Relaxed structures: Ag2BiSbSe4

In Ag2BiSbSe4, one Se atom in 16 (next to 3 Ag, 1 Bi and 2 Sb) was replaced by As, Te or I. All runs used one cell of 32 atoms, in which the atoms and the lattice relaxed.

Ag2BiSbSe4 (Imma), relaxed in r2SCAN:
{"group": "Imma", "cell": {"a": 8.2, "b": 8.252, "c": 11.55}, "sites": [["Ag", "4a", 0, 0, 0], ["Ag", "4c", 0.25, 0.25, 0.25], ["Bi", "4b", 0, 0, 0.5], ["Sb", "4d", 0.25, 0.25, 0.75], ["Se", "8h", 0, 0.0004, 0.245], ["Se", "8i", 0.2429, 0.25, 0.0018]]}

As substituting for Se (next to 3 Ag, 1 Bi and 2 Sb) in Ag2BiSbSe4 (Imma), 1 in 16, relaxed in r2SCAN:
32
Lattice="-8.1782 0 0 0 -8.2403 -0.0056 0 0.008 11.5142" pbc="T T T"
Bi -4.089 -4.119 -0.003
Ag 0 -4.117 0.011
Se -6.19 -2.057 0.019
Se -1.988 -2.057 0.019
Ag 0 -0.011 0.004
Bi -4.089 -0.001 0.051
Se 0 -8.222 2.811
As 0 -4.11 2.782
Sb -6.219 -6.098 2.872
Sb -1.959 -6.098 2.872
Se -4.089 -4.14 2.942
Ag -6.127 -2.043 2.881
Ag -2.051 -2.043 2.881
Se -4.089 -0.147 2.925
Ag -4.089 -8.222 5.718
Bi 0 -4.114 5.663
Se -6.079 -2.067 5.744
Se -2.099 -2.067 5.744
Bi 0 -8.231 5.758
Se -6.071 -6.186 5.777
Se -2.107 -6.186 5.777
Ag -4.089 -4.117 5.759
Se -4.089 -8.233 8.555
Ag -6.137 -6.17 8.625
Ag -2.041 -6.17 8.625
Se -4.089 -4.123 8.577
Sb -6.142 -2.063 8.637
Sb -2.037 -2.063 8.637
Se 0 -8.23 8.692
Se 0 -4.113 8.748
Se -6.194 -6.176 11.5
Se -1.984 -6.176 11.5

As substituting for Se (next to 3 Ag, 1 Bi and 2 Sb) in Ag2BiSbSe4 (Imma), 1 in 16, relaxed in PBEsol:
32
Lattice="-8.0667 0 0 0 -8.113 -0.0103 0 0.0145 11.3479" pbc="T T T"
Bi -4.033 -4.062 0
Bi -4.033 -0.004 0.036
Ag 0 -0.019 0.011
Se -6.149 -2.037 0.056
Se -1.918 -2.037 0.056
As 0 -3.979 2.695
Sb -6.129 -6.009 2.832
Sb -1.938 -6.009 2.832
Ag -6.046 -2.018 2.843
Ag -2.021 -2.018 2.843
Se 0 -0.034 2.759
Se -4.033 -4.043 2.926
Se -4.033 -0.142 2.912
Ag -4.033 -8.088 5.632
Bi 0 -4.044 5.57
Se -5.954 -2.019 5.64
Se -2.113 -2.019 5.64
Bi 0 -8.099 5.671
Se -5.948 -6.077 5.717
Se -2.118 -6.077 5.717
Ag -4.033 -4.042 5.677
Se -4.033 -8.06 8.403
Se -4.033 -4.095 8.422
Ag -6.054 -6.072 8.502
Ag -2.013 -6.072 8.502
Sb -6.056 -2.025 8.513
Sb -2.011 -2.025 8.513
Se 0 -8.057 8.595
Se 0 -4.088 8.615
Se -6.149 -6.084 11.295
Se -1.918 -6.084 11.295
Ag 0 -4.052 11.333

Te substituting for Se (next to 3 Ag, 1 Bi and 2 Sb) in Ag2BiSbSe4 (Imma), 1 in 16, relaxed in r2SCAN:
32
Lattice="-8.2423 0 0 0 -8.2724 -0.0126 0 0.0178 11.6006" pbc="T T T"
Bi -4.121 -4.153 -0.007
Ag 0 -0.02 0.013
Se 0 -8.246 2.839
Te 0 -3.994 2.761
Sb -6.166 -6.228 2.892
Sb -2.076 -6.228 2.892
Ag -6.099 -2.004 2.91
Ag -2.143 -2.004 2.91
Se -4.121 -4.175 2.95
Se -4.121 -0.043 2.959
Se -6.127 -6.203 5.814
Se -2.115 -6.203 5.814
Ag -4.121 -4.131 5.793
Se -6.128 -2.065 5.801
Se -2.114 -2.065 5.801
Ag -4.121 0.009 5.803
Bi 0 0.003 5.806
Bi 0 -4.131 5.855
Se -4.121 -4.125 8.642
Se -4.121 0.011 8.646
Ag -6.183 -6.188 8.692
Ag -2.06 -6.188 8.692
Sb -6.173 -2.045 8.707
Sb -2.07 -2.045 8.707
Se 0 -8.256 8.751
Se 0 -4.119 8.774
Ag 0 -4.147 11.499
Se -6.227 -6.209 11.573
Se -2.016 -6.209 11.573
Se -6.223 -2.05 11.595
Se -2.02 -2.05 11.595
Bi -4.121 0.004 11.583

Te substituting for Se (next to 3 Ag, 1 Bi and 2 Sb) in Ag2BiSbSe4 (Imma), 1 in 16, relaxed in PBEsol:
32
Lattice="-8.1255 0 0 0 -8.149 -0.0089 0 0.0127 11.422" pbc="T T T"
Bi -4.063 -4.091 -0.004
Se -6.175 -2.038 0.027
Se -1.951 -2.038 0.027
Ag 0 -0.018 0.009
Te 0 -3.901 2.7
Se 0 -0.013 2.777
Sb -6.078 -6.133 2.854
Sb -2.048 -6.133 2.854
Se -4.063 -4.067 2.937
Ag -6.017 -1.97 2.858
Ag -2.109 -1.97 2.858
Se -4.063 -0.069 2.949
Ag -4.063 -4.077 5.705
Se -6 -2.04 5.679
Se -2.126 -2.04 5.679
Ag -4.063 -0.001 5.717
Bi 0 -0.005 5.716
Se -5.998 -6.117 5.76
Se -2.127 -6.117 5.76
Bi 0 -4.082 5.765
Se -4.063 -8.101 8.477
Se -4.063 -4.107 8.478
Se 0 -8.098 8.649
Ag -6.095 -6.101 8.562
Ag -2.031 -6.101 8.562
Sb -6.085 -2.019 8.569
Sb -2.04 -2.019 8.569
Se 0 -4.099 8.663
Ag 0 -4.082 11.327
Se -6.182 -6.12 11.368
Se -1.943 -6.12 11.368
Bi -4.063 0.003 11.407

I substituting for Se (next to 3 Ag, 1 Bi and 2 Sb) in Ag2BiSbSe4 (Imma), 1 in 16, relaxed in r2SCAN:
32
Lattice="-8.2847 0 0 0 -8.2807 -0.0014 0 0.002 11.6515" pbc="T T T"
Ag 0 -0.014 0.01
I 0 -3.926 2.755
Se 0 -8.247 2.867
Sb -6.126 -6.31 2.931
Sb -2.158 -6.31 2.931
Ag -6.067 -1.991 2.92
Ag -2.217 -1.991 2.92
Se -4.142 -8.256 3.01
Se -4.142 -4.145 2.958
Se -6.157 -6.214 5.832
Se -2.128 -6.214 5.832
Ag -4.142 -4.147 5.832
Se -6.158 -2.066 5.812
Se -2.126 -2.066 5.812
Bi 0 -0.012 5.844
Ag -4.142 -0.029 5.89
Bi 0 -4.147 5.995
Se -4.142 -4.137 8.692
Sb -6.197 -2.061 8.742
Sb -2.088 -2.061 8.742
Se -4.142 -0.024 8.721
Se 0 -8.276 8.778
Ag -6.205 -6.222 8.756
Ag -2.08 -6.222 8.756
Se 0 -4.184 8.765
Ag 0 -4.181 11.489
Se -6.254 -6.218 11.633
Se -2.03 -6.218 11.633
Bi -4.142 -4.162 11.649
Se -6.254 -2.054 11.632
Se -2.031 -2.054 11.632
Bi -4.142 -0.015 11.588

I substituting for Se (next to 3 Ag, 1 Bi and 2 Sb) in Ag2BiSbSe4 (Imma), 1 in 16, relaxed in PBEsol:
32
Lattice="-8.1711 0 0 0 -8.1475 0.0127 0 -0.0179 11.4561" pbc="T T T"
Ag 0 -8.142 0.014
Se -6.208 -2.015 0.017
Se -1.963 -2.015 0.017
I 0 -3.895 2.719
Se 0 -0.01 2.788
Sb -6.028 -6.213 2.889
Sb -2.143 -6.213 2.889
Ag -6.025 -1.96 2.856
Ag -2.146 -1.96 2.856
Se -4.086 -4.035 2.951
Se -4.086 -0.051 2.997
Ag -4.086 -4.085 5.738
Se -6.033 -2.045 5.679
Se -2.138 -2.045 5.679
Bi 0 -0.016 5.738
Se -6.031 -6.123 5.778
Se -2.141 -6.123 5.778
Ag -4.086 -0.034 5.787
Bi 0 -4.09 5.899
Se -4.086 -4.138 8.519
Se -4.086 -8.154 8.559
Ag -6.117 -6.143 8.616
Ag -2.054 -6.143 8.616
Sb -6.116 -2.052 8.589
Sb -2.055 -2.052 8.589
Se 0 -8.131 8.678
Se 0 -4.179 8.671
Ag 0 -4.089 11.326
Bi -4.086 -8.164 11.428
Se -6.216 -6.126 11.42
Se -1.955 -6.126 11.42
Bi -4.086 -4.097 11.457
